Relaxed structures: TiTa2Nb3C3

One point defect at a time was put into TiTa2Nb3C3: Ti vacancy; Ta vacancy (site 2 of 2); N interstitial. The perfect cell has 36 atoms. Its lattice was held, and the atoms relaxed.

TiTa2Nb3C3 (R3), relaxed in PBEsol:
{"group": "R3", "cell": {"a": 5.346, "c": 14.775}, "sites": [["C", "9b", 0.0001, 0.3339, 0.3323], ["Nb", "9b", 0.0001, 0.6686, 0.7509], ["Ta", "3a", 0, 0, 0.2492], ["Ta", "3a", 0, 0, 0.9165], ["Ti", "3a", 0, 0, 0.585]]}

TiTa2Nb3C3 (R3), relaxed in r2SCAN+D3(BJ):
{"group": "R3", "cell": {"a": 5.362, "c": 14.802}, "sites": [["C", "9b", 0.0005, 0.3336, 0.6654], ["Nb", "9b", 0.0021, 0.6668, 0.418], ["Ta", "3a", 0, 0, 0.2489], ["Ta", "3a", 0, 0, 0.9163], ["Ti", "3a", 0, 0, 0.5844]]}

A neutral Ti vacancy in TiTa2Nb3C3 (R3), 36-atom cell, relaxed in r2SCAN:
{"group": "R3", "cell": {"a": 10.769, "c": 14.867}, "sites": [["C", "9b", 0.0003, 0.8326, 0.3314], ["C", "9b", 0.0007, 0.8282, 0.6676], ["C", "9b", 0.0024, 0.3342, 0.3318], ["C", "9b", 0.1666, 0.1655, 0.9986], ["Nb", "9b", 0.0002, 0.6633, 0.7533], ["Nb", "9b", 0.0007, 0.1686, 0.0843], ["Nb", "9b", 0.1614, 0.0008, 0.7475], ["Nb", "9b", 0.1644, 0.4974, 0.0831], ["Ta", "3a", 0, 0, 0.2478], ["Ta", "3a", 0, 0, 0.9162], ["Ta", "9b", 0.0019, 0.5023, 0.2502], ["Ta", "9b", 0.1652, 0.8293, 0.2512], ["Ti", "9b", 0.1663, 0.3335, 0.918]]}

A neutral Ti vacancy in TiTa2Nb3C3 (R3), 36-atom cell, relaxed in PBEsol:
{"group": "R3", "cell": {"a": 10.692, "c": 14.775}, "sites": [["C", "9b", 0, 0.8323, 0.3319], ["C", "9b", 0.0007, 0.8295, 0.6671], ["C", "9b", 0.0022, 0.3338, 0.3319], ["C", "9b", 0.1666, 0.1658, 0.9988], ["Nb", "9b", 0.0005, 0.6637, 0.7528], ["Nb", "9b", 0.0008, 0.1687, 0.084], ["Nb", "9b", 0.1619, 0.0009, 0.7478], ["Nb", "9b", 0.1646, 0.4979, 0.0832], ["Ta", "3a", 0, 0, 0.2482], ["Ta", "3a", 0, 0, 0.9162], ["Ta", "9b", 0.002, 0.502, 0.25], ["Ta", "9b", 0.1651, 0.8292, 0.2509], ["Ti", "9b", 0.1663, 0.3334, 0.9184]]}

A neutral Ti vacancy in TiTa2Nb3C3 (R3), 36-atom cell, relaxed in r2SCAN+D3(BJ):
{"group": "R3", "cell": {"a": 10.723, "c": 14.802}, "sites": [["C", "9b", 0.0002, 0.8325, 0.3315], ["C", "9b", 0.0008, 0.8288, 0.6673], ["C", "9b", 0.0023, 0.3339, 0.3318], ["C", "9b", 0.1667, 0.1656, 0.9985], ["Nb", "9b", 0.0005, 0.6638, 0.7535], ["Nb", "9b", 0.0008, 0.1688, 0.0846], ["Nb", "9b", 0.1617, 0.0008, 0.7479], ["Nb", "9b", 0.1648, 0.4979, 0.0837], ["Ta", "3a", 0, 0, 0.2474], ["Ta", "3a", 0, 0, 0.9157], ["Ta", "9b", 0.0021, 0.502, 0.2498], ["Ta", "9b", 0.1653, 0.8292, 0.2508], ["Ti", "9b", 0.1664, 0.3336, 0.9179]]}

A neutral Ta vacancy (site 2 of 2) in TiTa2Nb3C3 (R3), 36-atom cell, relaxed in r2SCAN:
{"group": "R3", "cell": {"a": 10.769, "c": 14.867}, "sites": [["C", "9b", 0.0006, 0.8277, 0.0006], ["C", "9b", 0.0032, 0.3342, 0.6649], ["C", "9b", 0.166, 0.6676, 0.3313], ["C", "9b", 0.1662, 0.1662, 0.3325], ["Nb", "9b", 0.0005, 0.1616, 0.0797], ["Nb", "9b", 0.0012, 0.1662, 0.7496], ["Nb", "9b", 0.0014, 0.6697, 0.4203], ["Nb", "9b", 0.1656, 0.4973, 0.0847], ["Ta", "3a", 0, 0, 0.2494], ["Ta", "9b", 0.0007, 0.4994, 0.9169], ["Ta", "9b", 0.1634, 0.8283, 0.5841], ["Ti", "3a", 0, 0, 0.5827], ["Ti", "9b", 0.0016, 0.5027, 0.5857]]}

A neutral Ta vacancy (site 2 of 2) in TiTa2Nb3C3 (R3), 36-atom cell, relaxed in PBEsol:
{"group": "R3", "cell": {"a": 10.692, "c": 14.775}, "sites": [["C", "9b", 0.001, 0.8292, 0.0001], ["C", "9b", 0.0031, 0.3344, 0.6651], ["C", "9b", 0.1661, 0.6675, 0.3319], ["C", "9b", 0.1667, 0.1662, 0.3326], ["Nb", "9b", 0.0003, 0.1617, 0.0802], ["Nb", "9b", 0.0011, 0.6696, 0.4196], ["Nb", "9b", 0.0012, 0.1667, 0.7498], ["Nb", "9b", 0.1655, 0.4973, 0.0843], ["Ta", "3a", 0, 0, 0.2494], ["Ta", "9b", 0.0008, 0.4995, 0.9168], ["Ta", "9b", 0.1638, 0.8281, 0.5839], ["Ti", "3a", 0, 0, 0.5837], ["Ti", "9b", 0.0021, 0.5023, 0.5858]]}

A neutral Ta vacancy (site 2 of 2) in TiTa2Nb3C3 (R3), 36-atom cell, relaxed in r2SCAN+D3(BJ):
{"group": "R3", "cell": {"a": 10.723, "c": 14.802}, "sites": [["C", "9b", 0.0009, 0.8284, 0.0002], ["C", "9b", 0.0032, 0.3342, 0.6649], ["C", "9b", 0.166, 0.6675, 0.3315], ["C", "9b", 0.1665, 0.1662, 0.3325], ["Nb", "9b", 0.0003, 0.1616, 0.0801], ["Nb", "9b", 0.001, 0.6693, 0.4205], ["Nb", "9b", 0.0012, 0.1662, 0.7503], ["Nb", "9b", 0.1655, 0.4974, 0.0849], ["Ta", "3a", 0, 0, 0.2489], ["Ta", "9b", 0.0005, 0.4993, 0.9167], ["Ta", "9b", 0.1636, 0.8282, 0.5837], ["Ti", "3a", 0, 0, 0.5826], ["Ti", "9b", 0.0018, 0.5024, 0.5853]]}

A neutral N interstitial in TiTa2Nb3C3 (R3), 36-atom cell, relaxed in r2SCAN:
37
Lattice="0 -6.2173 -4.9557 5.3843 3.1086 -4.9557 5.3843 -3.1086 4.9557" pbc="T T T"
Ta 5.388 -3.106 -8.668
Nb 6.266 -4.637 -6.232
Nb 3.553 -3.106 -6.176
Nb 6.278 -1.566 -6.197
C 1.786 -6.223 -4.924
C 4.486 -4.66 -4.934
C 9.877 -4.662 -4.934
C 7.191 -3.102 -4.948
C 4.491 -1.559 -4.923
C 7.18 -0.001 -4.936
C 4.482 1.551 -4.944
C 1.79 -3.106 -4.797
Ta 5.419 -6.223 -3.756
Ta 2.7 -4.677 -3.678
Ta 8.064 -4.687 -3.748
Ti 5.385 -3.113 -3.731
Ta 8.078 -1.554 -3.726
Ta 2.704 -1.538 -3.686
Ta 5.385 0.002 -3.717
N 7.192 -6.237 -2.498
Nb 3.617 -6.223 -1.264
Nb 8.957 -3.11 -1.26
Nb 6.279 -1.567 -1.281
Nb 3.584 -0.002 -1.256
Nb 8.988 -0.014 -1.276
Nb 6.296 -7.731 -1.227
Nb 6.294 -4.707 -1.217
Nb 3.583 -3.099 -1.243
Nb 0.907 -1.552 -1.244
C 7.178 0 -0.134
C 4.49 -4.658 0.03
C 7.18 -3.106 0.023
C 4.476 -1.549 0.008
Ti 5.37 -6.214 1.25
Ti 2.691 -1.558 1.213
Ti 8.052 -1.51 1.178
Ta 5.385 -3.111 1.252

A neutral N interstitial in TiTa2Nb3C3 (R3), 36-atom cell, relaxed in PBEsol:
37
Lattice="0 -6.1733 -4.9249 5.3462 3.0866 -4.9249 5.3462 -3.0866 4.9249" pbc="T T T"
Ta 5.349 -3.085 -8.614
Nb 6.219 -4.603 -6.193
Nb 6.231 -1.551 -6.156
Nb 3.526 -3.084 -6.131
C 1.777 -6.182 -4.895
C 4.456 -4.624 -4.906
C 9.81 -4.627 -4.906
C 7.135 -3.079 -4.922
C 4.46 -1.549 -4.895
C 7.13 0.001 -4.908
C 4.448 1.541 -4.918
C 1.774 -3.084 -4.77
Ta 5.381 -6.18 -3.735
Ta 8.005 -4.655 -3.729
Ta 2.683 -4.647 -3.652
Ti 5.349 -3.09 -3.713
Ta 2.686 -1.524 -3.659
Ta 8.019 -1.543 -3.7
Ta 5.348 0.004 -3.693
N 7.142 -6.194 -2.483
Nb 6.233 -1.559 -1.273
Nb 8.928 -0.01 -1.269
Nb 6.256 -7.677 -1.211
Nb 3.589 -6.177 -1.25
Nb 6.252 -4.676 -1.204
Nb 3.558 -3.082 -1.233
Nb 8.896 -3.088 -1.247
Nb 0.902 -1.541 -1.233
Nb 3.557 -0.002 -1.244
C 7.128 -0.002 -0.133
C 4.459 -4.63 0.028
C 7.131 -3.082 0.021
C 4.442 -1.54 0.004
Ti 5.329 -6.172 1.241
Ta 5.345 -3.088 1.243
Ti 2.673 -1.549 1.202
Ti 7.995 -1.497 1.165

A neutral N interstitial in TiTa2Nb3C3 (R3), 36-atom cell, relaxed in r2SCAN+D3(BJ):
37
Lattice="0 -6.191 -4.9339 5.3616 3.0955 -4.9339 5.3616 -3.0955 4.9339" pbc="T T T"
Ta 5.364 -3.093 -8.625
Nb 6.241 -4.618 -6.209
Nb 3.54 -3.093 -6.151
Nb 6.251 -1.558 -6.174
C 1.779 -6.198 -4.901
C 4.468 -4.639 -4.912
C 9.836 -4.641 -4.912
C 7.16 -3.088 -4.926
C 4.473 -1.554 -4.901
C 7.15 0 -4.914
C 4.462 1.544 -4.923
C 1.781 -3.093 -4.777
Ta 5.393 -6.196 -3.737
Ta 2.688 -4.658 -3.657
Ta 8.031 -4.665 -3.729
Ti 5.364 -3.101 -3.71
Ta 2.693 -1.532 -3.665
Ta 8.044 -1.547 -3.705
Ta 5.362 0.002 -3.697
N 7.162 -6.212 -2.487
Nb 3.602 -6.197 -1.263
Nb 8.92 -3.099 -1.26
Nb 6.251 -1.56 -1.28
Nb 3.567 0 -1.256
Nb 8.95 -0.014 -1.275
Nb 6.269 -7.701 -1.223
Nb 6.267 -4.685 -1.214
Nb 3.569 -3.087 -1.241
Nb 0.902 -1.547 -1.242
C 7.148 -0.002 -0.132
C 4.471 -4.639 0.03
C 7.15 -3.092 0.023
C 4.456 -1.542 0.007
Ti 5.348 -6.188 1.248
Ti 2.679 -1.552 1.211
Ti 8.019 -1.506 1.174
Ta 5.362 -3.097 1.252
